Relaxed structures: In2TeSe

One point defect at a time was put into In2TeSe: In interstitial; Xe interstitial. The perfect cell has 32 atoms. Its lattice was held, and the atoms relaxed.

In2TeSe (P-3m1), relaxed in PBEsol+D3 (SIESTA):
{"group": "P-3m1", "cell": {"a": 4.172, "c": 16.929}, "sites": [["In", "2d", "1/3", "2/3", 0.6806], ["In", "2d", "1/3", "2/3", 0.8432], ["Se", "2d", "1/3", "2/3", 0.0859], ["Te", "2d", "1/3", "2/3", 0.4059]]}

A neutral In interstitial in In2TeSe (P-3m1), 32-atom cell, relaxed in r2SCAN+D3(BJ) (VASP):
{"group": "P-3m1", "cell": {"a": 8.348, "c": 17.368}, "sites": [["In", "1b", 0, 0, 0.5], ["In", "2d", "1/3", "2/3", 0.7006], ["In", "2d", "1/3", "2/3", 0.8599], ["In", "6i", 0.1679, 0.3358, 0.1518], ["In", "6i", 0.1701, 0.3403, 0.3124], ["Se", "2d", "1/3", "2/3", 0.0827], ["Se", "6i", 0.1632, 0.3264, 0.917], ["Te", "2d", "1/3", "2/3", 0.4017], ["Te", "6i", 0.1722, 0.3445, 0.6069]]}

A neutral In interstitial in In2TeSe (P-3m1), 32-atom cell, relaxed in rev-vdW-DF2 (VASP):
{"group": "P-3m1", "cell": {"a": 8.411, "c": 17.277}, "sites": [["In", "1b", 0, 0, 0.5], ["In", "2d", "1/3", "2/3", 0.7035], ["In", "2d", "1/3", "2/3", 0.865], ["In", "6i", 0.1682, 0.3364, 0.1525], ["In", "6i", 0.1702, 0.3404, 0.3149], ["Se", "2d", "1/3", "2/3", 0.0807], ["Se", "6i", 0.1615, 0.323, 0.9195], ["Te", "2d", "1/3", "2/3", 0.406], ["Te", "6i", 0.1745, 0.349, 0.6045]]}

A neutral In interstitial in In2TeSe (P-3m1), 32-atom cell, relaxed in PBEsol+D3 (SIESTA):
{"group": "P-3m1", "cell": {"a": 8.343, "c": 16.929}, "sites": [["In", "1b", 0, 0, 0.5], ["In", "2d", "1/3", "2/3", 0.7017], ["In", "2d", "1/3", "2/3", 0.863], ["In", "6i", 0.1686, 0.3373, 0.1533], ["In", "6i", 0.1716, 0.3433, 0.3161], ["Se", "2d", "1/3", "2/3", 0.08], ["Se", "6i", 0.1621, 0.3243, 0.9198], ["Te", "2d", "1/3", "2/3", 0.4101], ["Te", "6i", 0.174, 0.3481, 0.6025]]}

A neutral Xe interstitial in In2TeSe (P-3m1), 32-atom cell, relaxed in r2SCAN+D3(BJ) (VASP):
33
Lattice="8.3478 0 0 -4.1739 7.2294 0 0 0 17.3683" pbc="T T T"
Se 2.079 1.068 1.317
Se 6.257 1.068 1.428
Se -0.049 4.705 1.409
Se 4.212 4.706 1.409
In 0.04 2.282 2.514
In 4.123 2.28 2.508
In 2.081 5.859 2.544
In -2.092 5.944 2.581
In 0.087 2.372 5.262
In 4.071 2.366 5.254
In -2.091 6.041 5.322
In 2.082 5.987 5.299
Te 6.252 1.256 6.583
Te -0.024 4.765 6.706
Te 4.19 4.759 6.697
Te 2.08 1.17 6.858
Xe 2.108 6.263 9.321
Te 0.117 2.795 10.28
Te 4.086 2.775 10.278
Te -2.08 6.184 10.575
In 2.095 1.499 11.794
In 0.051 5.007 12.064
In 4.166 4.973 12.073
In 6.281 2.719 12.255
Te 2.115 7.172 12.633
In 2.079 0.995 14.548
In -0.111 4.423 14.762
In 4.259 4.426 14.781
In 6.259 0.582 15.342
Se -2.094 5.86 15.829
Se 0.017 2.042 15.941
Se 4.148 2.034 15.938
Se 2.074 5.318 16.134

A neutral Xe interstitial in In2TeSe (P-3m1), 32-atom cell, relaxed in rev-vdW-DF2 (VASP):
33
Lattice="8.4112 0 0 -4.2056 7.2843 0 0 0 17.2766" pbc="T T T"
Se 2.093 1.078 1.27
Se 6.304 1.083 1.401
Se -0.051 4.752 1.362
Se 4.244 4.751 1.362
In 0.049 2.312 2.497
In 4.143 2.308 2.489
In 2.096 5.902 2.535
In -2.109 5.993 2.568
In 0.104 2.409 5.263
In 4.087 2.4 5.254
In -2.106 6.105 5.327
In 2.1 6.05 5.306
Te 6.301 1.295 6.587
Te -0.025 4.817 6.731
Te 4.225 4.808 6.721
Te 2.096 1.189 6.899
Xe 2.123 6.334 9.279
Te 0.107 2.811 10.158
Te 4.126 2.795 10.156
Te -2.093 6.19 10.442
In 2.111 1.486 11.658
In 4.159 5.031 11.965
In 0.08 5.052 11.965
In 6.325 2.768 12.181
Te 2.126 7.248 12.585
In 2.098 0.979 14.432
In -0.124 4.432 14.684
In 4.311 4.428 14.69
In 6.309 0.558 15.334
Se -2.111 5.898 15.773
Se 0.042 2.034 15.888
Se 4.16 2.026 15.887
Se 2.095 5.296 16.064
